Relaxed structures: ScNiAs

Biaxial strain was applied to ScNiAs in the (001) plane. Positive strain is tensile. Indices refer to the conventional cell of the ordered crystal (F-43m). The atoms and the rest of the lattice relaxed, so that the only stress is the imposed one.

ScNiAs (F-43m), relaxed in PBEsol (Quantum ESPRESSO):
{"group": "F-43m", "cell": {"a": 5.76}, "sites": [["As", "4b", 0, 0, 0.5], ["Ni", "4c", 0.25, 0.25, 0.25], ["Sc", "4a", 0, 0, 0]]}

ScNiAs (F-43m), relaxed in LDA (GPAW):
{"group": "F-43m", "cell": {"a": 5.696}, "sites": [["As", "4b", 0, 0, 0.5], ["Ni", "4c", 0.25, 0.25, 0.25], ["Sc", "4a", 0, 0, 0]]}

ScNiAs (F-43m), relaxed in AM05 (SIESTA):
{"group": "F-43m", "cell": {"a": 5.764}, "sites": [["As", "4b", 0, 0, 0.5], ["Ni", "4c", 0.25, 0.25, 0.25], ["Sc", "4a", 0, 0, 0]]}

ScNiAs (F-43m), -0.5% biaxial strain in the (001) plane, relaxed in r2SCAN (VASP):
{"group": "I-4m2", "cell": {"a": 4.08, "c": 5.82}, "sites": [["As", "2b", 0, 0, 0.5], ["Ni", "2d", 0, 0.5, 0.75], ["Sc", "2a", 0, 0, 0]]}

ScNiAs (F-43m), -0.5% biaxial strain in the (001) plane, relaxed in PBEsol (Quantum ESPRESSO):
{"group": "I-4m2", "cell": {"a": 4.053, "c": 5.782}, "sites": [["As", "2b", 0, 0, 0.5], ["Ni", "2d", 0, 0.5, 0.75], ["Sc", "2a", 0, 0, 0]]}

ScNiAs (F-43m), -0.5% biaxial strain in the (001) plane, relaxed in LDA (GPAW):
{"group": "I-4m2", "cell": {"a": 4.007, "c": 5.718}, "sites": [["As", "2b", 0, 0, 0.5], ["Ni", "2d", 0, 0.5, 0.75], ["Sc", "2a", 0, 0, 0]]}

ScNiAs (F-43m), -0.5% biaxial strain in the (001) plane, relaxed in AM05 (SIESTA):
{"group": "I-4m2", "cell": {"a": 4.055, "c": 5.786}, "sites": [["As", "2b", 0, 0, 0.5], ["Ni", "2d", 0, 0.5, 0.75], ["Sc", "2a", 0, 0, 0]]}

ScNiAs (F-43m), -1% biaxial strain in the (001) plane, relaxed in r2SCAN (VASP):
{"group": "I-4m2", "cell": {"a": 4.06, "c": 5.843}, "sites": [["As", "2b", 0, 0, 0.5], ["Ni", "2d", 0, 0.5, 0.75], ["Sc", "2a", 0, 0, 0]]}

ScNiAs (F-43m), -1% biaxial strain in the (001) plane, relaxed in PBEsol (Quantum ESPRESSO):
{"group": "I-4m2", "cell": {"a": 4.032, "c": 5.804}, "sites": [["As", "2b", 0, 0, 0.5], ["Ni", "2d", 0, 0.5, 0.75], ["Sc", "2a", 0, 0, 0]]}

ScNiAs (F-43m), -1% biaxial strain in the (001) plane, relaxed in LDA (GPAW):
{"group": "I-4m2", "cell": {"a": 3.987, "c": 5.74}, "sites": [["As", "2b", 0, 0, 0.5], ["Ni", "2d", 0, 0.5, 0.75], ["Sc", "2a", 0, 0, 0]]}

ScNiAs (F-43m), -1% biaxial strain in the (001) plane, relaxed in AM05 (SIESTA):
{"group": "I-4m2", "cell": {"a": 4.035, "c": 5.81}, "sites": [["As", "2b", 0, 0, 0.5], ["Ni", "2d", 0, 0.5, 0.75], ["Sc", "2a", 0, 0, 0]]}

ScNiAs (F-43m), -1.5% biaxial strain in the (001) plane, relaxed in r2SCAN (VASP):
{"group": "I-4m2", "cell": {"a": 4.039, "c": 5.865}, "sites": [["As", "2b", 0, 0, 0.5], ["Ni", "2d", 0, 0.5, 0.75], ["Sc", "2a", 0, 0, 0]]}

ScNiAs (F-43m), -1.5% biaxial strain in the (001) plane, relaxed in PBEsol (Quantum ESPRESSO):
{"group": "I-4m2", "cell": {"a": 4.012, "c": 5.828}, "sites": [["As", "2b", 0, 0, 0.5], ["Ni", "2d", 0, 0.5, 0.75], ["Sc", "2a", 0, 0, 0]]}

ScNiAs (F-43m), -1.5% biaxial strain in the (001) plane, relaxed in LDA (GPAW):
{"group": "I-4m2", "cell": {"a": 3.967, "c": 5.763}, "sites": [["As", "2b", 0, 0, 0.5], ["Ni", "2d", 0, 0.5, 0.75], ["Sc", "2a", 0, 0, 0]]}

ScNiAs (F-43m), -1.5% biaxial strain in the (001) plane, relaxed in AM05 (SIESTA):
{"group": "I-4m2", "cell": {"a": 4.014, "c": 5.833}, "sites": [["As", "2b", 0, 0, 0.5], ["Ni", "2d", 0, 0.5, 0.75], ["Sc", "2a", 0, 0, 0]]}

ScNiAs (F-43m), -1.5% biaxial strain in the (001) plane, other dimensions held, relaxed in r2SCAN (VASP):
{"group": "I-4m2", "cell": {"a": 4.039, "c": 5.799}, "sites": [["As", "2b", 0, 0, 0.5], ["Ni", "2d", 0, 0.5, 0.75], ["Sc", "2a", 0, 0, 0]]}

ScNiAs (F-43m), -1.5% biaxial strain in the (001) plane, other dimensions held, relaxed in PBEsol (Quantum ESPRESSO):
{"group": "I-4m2", "cell": {"a": 4.012, "c": 5.76}, "sites": [["As", "2b", 0, 0, 0.5], ["Ni", "2d", 0, 0.5, 0.75], ["Sc", "2a", 0, 0, 0]]}

ScNiAs (F-43m), -1.5% biaxial strain in the (001) plane, other dimensions held, relaxed in LDA (GPAW):
{"group": "I-4m2", "cell": {"a": 3.967, "c": 5.696}, "sites": [["As", "2b", 0, 0, 0.5], ["Ni", "2d", 0, 0.5, 0.75], ["Sc", "2a", 0, 0, 0]]}

ScNiAs (F-43m), -1.5% biaxial strain in the (001) plane, other dimensions held, relaxed in AM05 (SIESTA):
{"group": "I-4m2", "cell": {"a": 4.014, "c": 5.764}, "sites": [["As", "2b", 0, 0, 0.5], ["Ni", "2d", 0, 0.5, 0.75], ["Sc", "2a", 0, 0, 0]]}
